Relaxed structures: Cu2NF

The amount of C in Cu2NF was varied, by putting it in place of one N atom in cells of 32 and 16 atoms. In each cell the atoms and the lattice relaxed.

C substituting for N in Cu2NF (P-4m2), 12.5% C, relaxed in PBEsol (VASP):
{"group": "I-42m", "cell": {"a": 8.087, "c": 11.172}, "sites": [["C", "2a", 0, 0, 0], ["Cu", "8i", 0.1225, 0.1225, 0.1113], ["Cu", "8i", 0.1267, 0.1267, 0.604], ["Cu", "16j", 0.1225, 0.3722, 0.8943], ["F", "4d", 0, 0.5, 0.25], ["F", "4e", 0, 0, 0.2531], ["F", "8i", 0.2484, 0.2484, 0.7498], ["N", "2b", 0, 0, 0.5], ["N", "4c", 0, 0.5, 0], ["N", "8i", 0.2451, 0.2451, 0.0008]]}

C substituting for N in Cu2NF (P-4m2), 25% C, relaxed in PBEsol (VASP):
{"group": "I-4m2", "cell": {"a": 5.676, "c": 11.282}, "sites": [["C", "2c", 0, 0.5, 0.25], ["Cu", "8i", 0, 0.246, 0.6464], ["Cu", "8i", 0, 0.2554, 0.1392], ["F", "2a", 0, 0, 0], ["F", "2b", 0, 0, 0.5], ["F", "4f", 0, 0.5, 0.5072], ["N", "2d", 0, 0.5, 0.75], ["N", "4e", 0, 0, 0.2452]]}
